Monoclinic ZrTiH2 from first principles

The starting structure is that of TiH (P4_2/mmc), with 1/2 of the Ti replaced by Zr in one ordered arrangement.

The geometry is from PBE (VASP, 520 eV cutoff) under symmetry constraints. Single-point runs followed with MS2 (GPAW). Values from the machine-learned potential PET-MAD-S 1.6 follow a separate relaxation.

Computing times, on virtual CPUs of a shared server
Method | k-points | One run
PBE (VASP) | 6×11×4 | not given
MS2 (GPAW) | 6×11×4 | 3.1 min on 8 CPUs
PET-MAD-S 1.6 | n/a | under 1 s on 1 CPU
One run is the wall time to compute the 12-atom cell from scratch, at fixed geometry with those k-points, plus any analysis of its bands, orbitals and charges, which differs between methods.

The density of states is a broadened average over interpolated bands, and can be 20% or more from the value at the Fermi level itself. The k-mesh alone can make changes of about 3% in the density of states, so its trend here is hardly resolved.

The crystal is monoclinic (Pm). Its primitive cell in extended XYZ format, in Å:
12
Lattice="5.7219 0 -0.0017 0 3.1241 0 -0.6982 0 7.7881" pbc="T T T"
H 4.714 0 0.526
H 2.698 0 2.1
H 0.754 0 3.268
H 4.274 0 4.593
H 2.326 0 5.889
H 0.305 0 6.98
Ti 2.491 0 3.999
Ti 1.328 1.562 6.438
Ti 4.159 0 6.454
Zr 3.703 1.562 1.301
Zr 0.874 0 1.234
Zr -0.343 1.562 3.938

At 0 K, PET-MAD-S 1.6 finds no imaginary vibration in a supercell of 24 atoms.

Method | Formation energy (eV/atom) | Volume per atom (Å³) | Bulk modulus (GPa) | Density of states within 0.4 eV of E_F (states/eV per atom)
PBE | −0.365 | 11.60 | n/a | 0.64
PET-MAD-S 1.6 | −0.405 | 11.50 | 104 | n/a
MS2 | n/a | n/a | n/a | 0.56

It has no band gap in PBE, and the states at the Fermi level are mainly Ti d and Zr d.